Relaxed structures: BaMg6Zn4

In BaMg6Zn4, one Zn atom in 12 (8-fold site) was replaced by Cu, In or Sn. All runs used one cell of 33 atoms, in which the atoms and the lattice relaxed.

BaMg6Zn4 (P-6m2), relaxed in HISS:
{"group": "P-6m2", "cell": {"a": 7.876, "c": 4.59}, "sites": [["Ba", "1a", 0, 0, 0], ["Mg", "3j", 0.5324, 0.0647, 0], ["Mg", "3k", 0.2043, 0.4085, 0.5], ["Zn", "1c", "1/3", "2/3", 0], ["Zn", "3k", 0.4316, 0.2158, 0.5]]}

Cu substituting for Zn (8-fold site) in BaMg6Zn4 (P-6m2), 1 in 12, relaxed in r2SCAN:
33
Lattice="-3.8919 -6.741 4.545 7.7922 -0.0062 4.5431 -3.9014 6.7451 4.5431" pbc="T T T"
Ba 0.009 -0.007 0.012
Mg -1.57 -3.596 4.544
Zn 3.896 -2.25 4.544
Ba 0.004 -0.003 4.544
Mg -3.895 0.436 4.547
Mg 3.929 0.443 4.515
Mg -2.326 3.153 4.541
Zn -1.351 -5.29 6.818
Cu 1.269 -5.227 6.816
Mg -3.889 -3.988 6.818
Mg 3.812 -4.031 6.817
Zn 0.013 -2.928 6.815
Mg -5.4 -1.377 6.816
Mg -2.383 -1.38 6.815
Mg 2.399 -1.376 6.809
Mg 5.401 -1.418 6.818
Zn 5.274 1.438 6.817
Zn -5.286 1.459 6.821
Zn -2.511 1.457 6.814
Zn 2.539 1.453 6.808
Mg 0.027 2.776 6.813
Zn -3.891 3.818 6.822
Zn 3.886 3.841 6.81
Mg -1.511 5.354 6.821
Mg 1.495 5.458 6.814
Mg -1.563 -3.585 9.088
Mg 1.57 -3.63 9.063
Zn 3.888 -2.263 9.087
Zn -3.89 -2.233 9.088
Ba 0.01 -0.006 9.075
Mg -3.865 0.458 9.112
Mg -2.322 3.12 9.115
Mg 2.323 3.151 9.087

Cu substituting for Zn (8-fold site) in BaMg6Zn4 (P-6m2), 1 in 12, relaxed in PBEsol:
33
Lattice="-3.8667 -6.6974 4.5171 7.7428 -0.0063 4.5157 -3.8769 6.7023 4.5157" pbc="T T T"
Ba 0.012 -0.01 0.017
Mg -1.564 -3.572 4.516
Zn 3.873 -2.236 4.516
Ba 0.003 -0.002 4.516
Mg -3.871 0.432 4.52
Mg 3.906 0.439 4.487
Mg -2.31 3.135 4.512
Zn -1.344 -5.256 6.777
Cu 1.259 -5.192 6.775
Mg -3.864 -3.983 6.777
Mg 3.784 -4.035 6.776
Zn 0.012 -2.906 6.773
Mg -5.384 -1.357 6.775
Mg -2.35 -1.361 6.773
Mg 2.366 -1.358 6.766
Mg 5.384 -1.4 6.777
Zn -5.255 1.45 6.78
Zn -2.492 1.448 6.771
Zn 2.524 1.444 6.765
Zn 5.242 1.427 6.777
Mg 0.027 2.739 6.771
Zn -3.866 3.793 6.783
Zn 3.859 3.819 6.768
Mg -1.518 5.331 6.782
Mg 1.509 5.442 6.772
Mg -1.556 -3.558 9.033
Mg 1.561 -3.608 9.008
Zn -3.866 -2.216 9.034
Zn 3.861 -2.249 9.032
Ba 0.014 -0.006 9.015
Mg 2.307 3.131 9.032
Mg -3.839 0.456 9.057
Mg -2.304 3.099 9.061

Cu substituting for Zn (8-fold site) in BaMg6Zn4 (P-6m2), 1 in 12, relaxed in HISS:
33
Lattice="-3.9245 -6.7974 4.5904 7.865 -0.0106 4.5883 -3.9417 6.806 4.5883" pbc="T T T"
Ba 0.016 -0.01 0.02
Mg -1.583 -3.624 4.59
Ba 0.005 -0.004 4.589
Mg -3.931 0.441 4.591
Mg 3.962 0.444 4.559
Mg -2.348 3.183 4.587
Zn -1.374 -5.335 6.886
Cu 1.287 -5.275 6.884
Mg 3.853 -4.075 6.885
Mg -3.926 -4.022 6.886
Zn 0.008 -2.941 6.882
Mg -5.451 -1.385 6.884
Mg -2.405 -1.387 6.882
Mg 2.421 -1.391 6.875
Mg 5.455 -1.433 6.887
Zn 5.327 1.444 6.883
Zn -5.34 1.472 6.889
Zn -2.53 1.47 6.883
Zn 2.556 1.461 6.875
Mg 0.026 2.797 6.88
Zn -3.929 3.861 6.891
Zn 3.92 3.877 6.877
Mg -1.527 5.403 6.891
Mg 1.513 5.505 6.882
Mg 1.583 -3.662 9.152
Mg -1.578 -3.615 9.178
Zn 3.923 -2.288 9.177
Zn -3.924 -2.246 9.18
Ba 0.016 -0.01 9.158
Mg -3.904 0.467 9.205
Mg -2.346 3.151 9.207
Mg 2.345 3.176 9.177
Zn -0.005 4.532 9.177

Cu substituting for Zn (8-fold site) in BaMg6Zn4 (P-6m2), 1 in 12, relaxed in HSE06:
33
Lattice="-3.9294 -6.8059 4.5892 7.8725 -0.009 4.5875 -3.9441 6.8133 4.5875" pbc="T T T"
Ba 0.014 -0.01 0.018
Mg -1.586 -3.63 4.589
Zn 3.939 -2.275 4.588
Ba 0.005 -0.003 4.588
Mg -3.935 0.442 4.591
Mg 3.97 0.447 4.557
Mg -2.351 3.185 4.585
Zn -1.381 -5.348 6.884
Cu 1.293 -5.285 6.883
Mg 3.848 -4.081 6.883
Mg -3.928 -4.028 6.885
Zn 0.011 -2.937 6.881
Mg -5.456 -1.388 6.883
Mg -2.406 -1.391 6.88
Mg 2.424 -1.391 6.874
Mg 5.459 -1.437 6.886
Zn 5.343 1.439 6.882
Zn -5.358 1.467 6.888
Zn -2.519 1.465 6.881
Zn 2.552 1.459 6.873
Mg 0.029 2.802 6.878
Zn -3.932 3.873 6.89
Zn 3.922 3.897 6.875
Mg -1.529 5.408 6.89
Mg 1.513 5.52 6.88
Mg 1.584 -3.669 9.15
Mg -1.579 -3.619 9.176
Zn 3.925 -2.289 9.175
Zn -3.929 -2.249 9.178
Ba 0.016 -0.008 9.158
Mg -3.905 0.469 9.203
Mg -2.347 3.15 9.207
Mg 2.348 3.18 9.176

In substituting for Zn (8-fold site) in BaMg6Zn4 (P-6m2), 1 in 12, relaxed in r2SCAN:
33
Lattice="-3.9255 -6.7992 4.5642 7.8455 0.0036 4.5649 -3.9196 6.7962 4.5649" pbc="T T T"
Mg 1.566 -3.557 4.513
Mg -1.575 -3.613 4.574
Zn -3.909 -2.252 4.566
Ba -0.004 0.002 4.565
Mg 3.864 0.423 4.617
Mg -2.344 3.175 4.571
Mg 2.341 3.171 4.555
Zn -0.004 4.512 4.563
Ba -3.915 6.789 4.569
In 1.447 -5.368 6.847
Zn -1.456 -5.348 6.847
Mg -3.94 -4.006 6.843
Zn -0.022 -2.864 6.847
Mg -5.44 -1.392 6.847
Mg 2.417 -1.4 6.849
Mg 5.441 -1.352 6.848
Zn -5.271 1.466 6.841
Zn -2.557 1.472 6.842
Mg -0.028 2.761 6.846
Zn -3.935 3.867 6.842
Mg 1.539 5.277 6.842
Mg -1.498 5.403 6.845
Mg 4.045 -3.967 6.852
Mg -2.426 -1.383 6.851
Zn 2.53 1.479 6.853
Zn 5.292 1.483 6.852
Zn 3.94 3.836 6.853
Ba 0.009 0 9.125
Mg -3.974 0.411 9.084
Mg 3.924 0.447 9.124
Mg 2.357 3.173 9.13
Zn 0.02 4.522 9.13
Mg 1.578 -3.559 9.175

In substituting for Zn (8-fold site) in BaMg6Zn4 (P-6m2), 1 in 12, relaxed in PBEsol:
33
Lattice="-3.9006 -6.7561 4.534 7.7955 0.0038 4.5346 -3.8944 6.753 4.5346" pbc="T T T"
Mg -1.564 -3.589 4.545
Mg 1.556 -3.531 4.485
Zn -3.882 -2.238 4.536
Ba -0.003 0.002 4.534
Mg 2.327 3.15 4.524
Mg -2.327 3.154 4.54
Zn -0.003 4.481 4.533
Ba -3.891 6.747 4.536
Mg 3.836 0.418 4.584
Zn -1.447 -5.315 6.801
In 1.444 -5.338 6.801
Mg -3.917 -4.001 6.796
Mg 4.02 -3.957 6.807
Zn -0.021 -2.845 6.802
Mg -5.425 -1.372 6.801
Mg -2.394 -1.363 6.807
Mg 2.385 -1.378 6.805
Mg 5.427 -1.333 6.802
Zn -5.238 1.456 6.795
Zn -2.54 1.462 6.799
Zn 2.511 1.467 6.808
Zn 5.259 1.473 6.804
Mg -0.026 2.72 6.802
Zn -3.909 3.846 6.795
Zn 3.916 3.813 6.809
Mg 1.543 5.251 6.796
Mg -1.508 5.377 6.798
Mg -3.952 0.405 9.026
Mg 1.568 -3.532 9.112
Ba 0.007 0 9.067
Mg 3.901 0.442 9.063
Mg 2.341 3.153 9.069
Zn 0.02 4.493 9.069

In substituting for Zn (8-fold site) in BaMg6Zn4 (P-6m2), 1 in 12, relaxed in HISS:
33
Lattice="-3.9571 -6.8539 4.6079 7.9057 0.0042 4.6069 -3.9492 6.8487 4.6069" pbc="T T T"
Mg -1.592 -3.642 4.614
Mg 1.578 -3.592 4.565
Zn -3.941 -2.269 4.609
Ba -0.003 0.001 4.607
Mg -3.95 0.447 4.603
Mg 3.899 0.428 4.65
Mg -2.362 3.197 4.612
Mg 2.357 3.199 4.6
Zn -0.006 4.546 4.605
Ba -3.946 6.842 4.607
Zn -1.46 -5.392 6.912
In 1.456 -5.41 6.911
Mg -3.97 -4.042 6.906
Mg 4.06 -4.004 6.915
Zn -0.018 -2.894 6.911
Mg -5.486 -1.403 6.911
Mg -2.442 -1.395 6.916
Mg 2.433 -1.404 6.911
Mg 5.485 -1.367 6.911
Zn -5.319 1.474 6.908
Zn -2.571 1.48 6.907
Zn 2.55 1.488 6.913
Zn 5.338 1.49 6.915
Mg -0.023 2.781 6.911
Zn -3.963 3.896 6.908
Zn 3.97 3.873 6.914
Mg 1.548 5.334 6.906
Mg -1.517 5.442 6.91
Ba 0.006 0 9.215
Mg -4 0.413 9.176
Mg 2.372 3.198 9.214
Zn 0.018 4.558 9.214
Mg 1.591 -3.593 9.253

In substituting for Zn (8-fold site) in BaMg6Zn4 (P-6m2), 1 in 12, relaxed in HSE06:
33
Lattice="-3.9623 -6.8629 4.6079 7.9164 0.0043 4.6073 -3.9544 6.858 4.6073" pbc="T T T"
Mg -1.591 -3.649 4.615
Mg 1.578 -3.597 4.564
Zn -3.945 -2.272 4.61
Ba -0.002 0.001 4.607
Mg -3.955 0.449 4.603
Mg -2.367 3.2 4.612
Mg 2.364 3.202 4.6
Zn -0.005 4.552 4.605
Ba -3.951 6.851 4.607
Mg 3.904 0.431 4.651
Zn -1.474 -5.407 6.912
In 1.464 -5.421 6.911
Mg -3.975 -4.047 6.906
Mg 4.066 -4.008 6.916
Zn -0.017 -2.883 6.911
Mg -5.492 -1.405 6.911
Mg -2.445 -1.397 6.917
Mg 2.437 -1.406 6.912
Mg 5.492 -1.369 6.911
Zn -5.337 1.469 6.907
Zn -2.565 1.476 6.907
Zn 2.543 1.483 6.914
Zn 5.356 1.487 6.915
Mg -0.023 2.786 6.911
Zn -3.968 3.914 6.908
Zn 3.975 3.891 6.915
Mg 1.549 5.341 6.906
Mg -1.519 5.449 6.91
Ba 0.007 0 9.215
Mg -4.006 0.415 9.176
Mg 2.378 3.202 9.215
Zn 0.018 4.564 9.215
Mg 1.591 -3.597 9.254

Sn substituting for Zn (8-fold site) in BaMg6Zn4 (P-6m2), 1 in 12, relaxed in r2SCAN:
33
Lattice="-3.9392 -6.8229 4.5666 7.8346 0.0185 4.5564 -3.9012 6.7942 4.5564" pbc="T T T"
Ba 0.006 -0.001 0.004
Mg 1.558 -3.563 4.522
Mg 2.331 3.183 4.547
Mg -1.595 -3.617 4.572
Zn -3.921 -2.261 4.563
Ba 0.005 -0.008 4.56
Mg -3.908 0.431 4.554
Mg 3.861 0.425 4.598
Mg -2.331 3.162 4.566
Zn -0.006 4.52 4.557
Zn -1.48 -5.377 6.842
Sn 1.454 -5.393 6.843
Mg -3.96 -4.015 6.84
Mg 4.043 -3.952 6.842
Zn -0.026 -2.86 6.844
Mg -5.449 -1.407 6.843
Mg -2.446 -1.392 6.846
Mg 2.415 -1.383 6.84
Mg 5.432 -1.339 6.839
Zn -5.256 1.45 6.841
Zn -2.55 1.456 6.839
Zn 2.532 1.479 6.834
Zn 5.295 1.492 6.837
Mg -0.029 2.753 6.837
Zn 3.947 3.839 6.835
Zn -3.92 3.855 6.842
Mg 1.539 5.261 6.834
Mg -1.5 5.387 6.836
Ba 0 -0.011 9.115
Mg -3.978 0.39 9.083
Mg 2.359 3.176 9.116
Zn 0.024 4.524 9.116
Mg 1.564 -3.561 9.16

Sn substituting for Zn (8-fold site) in BaMg6Zn4 (P-6m2), 1 in 12, relaxed in PBEsol:
33
Lattice="-3.9158 -6.7824 4.5363 7.7869 0.0182 4.5248 -3.8777 6.7527 4.5248" pbc="T T T"
Ba 0.002 0.002 0.001
Mg -1.581 -3.597 4.544
Mg 1.549 -3.535 4.489
Zn -3.894 -2.249 4.533
Ba 0.005 -0.008 4.529
Mg -3.883 0.426 4.522
Mg -2.315 3.142 4.535
Mg 2.321 3.16 4.513
Zn -0.004 4.489 4.525
Mg 3.832 0.418 4.569
Sn 1.446 -5.362 6.797
Zn -1.473 -5.346 6.795
Mg -3.937 -4.014 6.793
Mg 4.02 -3.944 6.796
Zn -0.027 -2.842 6.798
Mg -5.436 -1.388 6.797
Mg -2.412 -1.374 6.801
Mg 2.381 -1.369 6.796
Mg 5.419 -1.322 6.791
Zn -5.226 1.44 6.792
Zn -2.533 1.446 6.795
Zn 2.513 1.468 6.79
Zn 5.264 1.481 6.788
Mg -0.028 2.713 6.791
Zn -3.897 3.835 6.792
Zn 3.923 3.816 6.79
Mg 1.543 5.236 6.786
Mg -1.507 5.368 6.786
Mg -3.96 0.383 9.019
Mg 1.555 -3.534 9.099
Ba -0.005 -0.01 9.056
Mg 2.343 3.156 9.053
Zn 0.024 4.495 9.053

Sn substituting for Zn (8-fold site) in BaMg6Zn4 (P-6m2), 1 in 12, relaxed in HISS:
33
Lattice="-3.9707 -6.8775 4.6114 7.8902 0.0202 4.5973 -3.9276 6.8432 4.5973" pbc="T T T"
Ba -3.966 -6.877 4.612
Mg -1.614 -3.645 4.612
Mg 1.571 -3.6 4.579
Zn -3.955 -2.278 4.606
Ba 0.007 -0.01 4.602
Mg -3.933 0.433 4.597
Mg 3.898 0.43 4.625
Mg -2.347 3.18 4.608
Mg 2.344 3.211 4.592
Zn -0.01 4.555 4.598
Zn -1.482 -5.417 6.907
Sn 1.466 -5.438 6.908
Mg -3.992 -4.05 6.904
Mg 4.053 -3.987 6.904
Zn -0.026 -2.895 6.909
Mg -5.495 -1.419 6.908
Mg -2.465 -1.405 6.911
Mg 2.425 -1.389 6.901
Mg 5.472 -1.353 6.9
Zn -5.299 1.455 6.909
Zn -2.561 1.459 6.903
Zn 2.552 1.486 6.892
Zn 5.34 1.499 6.898
Mg -0.026 2.772 6.901
Zn -3.944 3.881 6.91
Zn 3.975 3.873 6.893
Mg 1.546 5.318 6.898
Mg -1.517 5.428 6.9
Mg 1.574 -3.599 9.234
Ba -0.004 -0.014 9.203
Mg -4 0.392 9.178
Mg 2.371 3.2 9.199
Zn 0.022 4.557 9.199

Sn substituting for Zn (8-fold site) in BaMg6Zn4 (P-6m2), 1 in 12, relaxed in HSE06:
33
Lattice="-3.9769 -6.8883 4.6105 7.9032 0.0196 4.5961 -3.9346 6.8542 4.5961" pbc="T T T"
Ba -3.973 -6.888 4.611
Mg -1.612 -3.654 4.612
Mg 1.572 -3.605 4.575
Zn -3.959 -2.283 4.605
Ba 0.007 -0.011 4.601
Mg -3.94 0.435 4.595
Mg 3.902 0.432 4.627
Mg -2.353 3.185 4.607
Mg 2.353 3.213 4.59
Zn -0.008 4.561 4.596
Zn -1.498 -5.435 6.905
Sn 1.47 -5.447 6.906
Mg -3.996 -4.058 6.902
Mg 4.059 -3.995 6.903
Zn -0.025 -2.883 6.907
Mg -5.503 -1.422 6.906
Mg -2.467 -1.408 6.91
Mg 2.429 -1.394 6.9
Mg 5.48 -1.356 6.899
Zn -5.32 1.451 6.905
Zn -2.555 1.455 6.901
Zn 2.544 1.481 6.891
Zn 5.36 1.495 6.897
Mg -0.026 2.777 6.899
Zn -3.951 3.901 6.906
Zn 3.981 3.892 6.893
Mg 1.549 5.327 6.895
Mg -1.518 5.438 6.898
Mg 1.575 -3.604 9.235
Ba -0.004 -0.014 9.201
Mg -4.009 0.394 9.174
Mg 2.377 3.204 9.197
Zn 0.022 4.563 9.197
